Crystal record: Y2CBrCl (Cm)

Y2CBrCl was derived from Y2CBr2 (R-3m) by replacing 50% of the Br by Cl in an ordered pattern, then rearranging the Cl and Br atoms into a pattern of space group Cm.

VASP relaxed the cell in HSE06+D3, with PBE PAW potentials (C, Cl, Br, Y_sv), a 520 eV cutoff, Gaussian smearing of 0.02 eV, 25% exact exchange screened at 0.2 1/Å, and energies, forces and stresses corrected to twice the k-points along each axis by r2SCAN's change. A copy was also relaxed with r2SCAN+D3(BJ) (VASP).

Computing times, on virtual CPUs of a shared Intel Xeon server
Method | k-points | One run
HSE06+D3 (VASP) | 3×3×2 | not given
r2SCAN+D3(BJ) (VASP) | 5×5×3 | not given
GLLB-SC (GPAW) | 5×5×3 | 9.6 min on 2 CPUs
N12-SX (VASP) | 3×3×2 | not given
One run is the wall time to compute the 15-atom cell from scratch, at fixed geometry with those k-points, plus any analysis of its bands, orbitals and charges, which differs between methods. Semilocal runs correct the energies, forces and stresses of HSE06+D3 (VASP) for a coarse k-mesh, and a single run's time leaves them out.

The formation energy's elemental references include the Br2 molecule and diamond-cubic C. HSE06+D3 (VASP): In tests on layered crystals, this functional mostly had a layer's own lattice within 1%, but put the layers 2 to 3% too far apart. The HSE06+D3 k-mesh is coarse, which can put its gap about 0.05 eV off.

data_Y2CBrCl
_symmetry_space_group_name_H-M 'Cm'
_symmetry_Int_Tables_number 8
_cell_length_a 6.434
_cell_length_b 11.143
_cell_length_c 9.933
_cell_angle_alpha 90
_cell_angle_beta 103.33
_cell_angle_gamma 90
loop_
_atom_site_label
_atom_site_fract_x
_atom_site_fract_y
_atom_site_fract_z
C1 0.1676 0.1666 0.0028
C2 0.6673 0 0.0025
Cl1 0.446 0.3334 0.3183
Br1 0.4553 0 0.3398
Cl2 0.8896 0 0.6875
Br2 0.3806 0.167 0.6658
Y1 0.286 0.3343 0.8649
Y2 0.2841 0 0.8659
Y3 0.0505 0.3324 0.1399
Y4 0.0486 0 0.1411

Property | Method and value
Band gap (eV) | HSE06+D3 gives 1.66, r2SCAN+D3(BJ) gives 1.21
Formation energy (eV/atom) | r2SCAN+D3(BJ) gives −1.806
Volume per atom (Å³) | HSE06+D3 gives 23.10, r2SCAN+D3(BJ) gives 22.78

In HSE06+D3 the gap is nearly direct in this ordered cell; the valence edge is mainly C p and Y d. GLLB-SC in the program GPAW disagrees on the band gap, giving 2.20 eV.

At 0 K, the machine-learned potential PET-OMAD-S+D3(BJ) finds no imaginary vibration in a supercell of 60 atoms.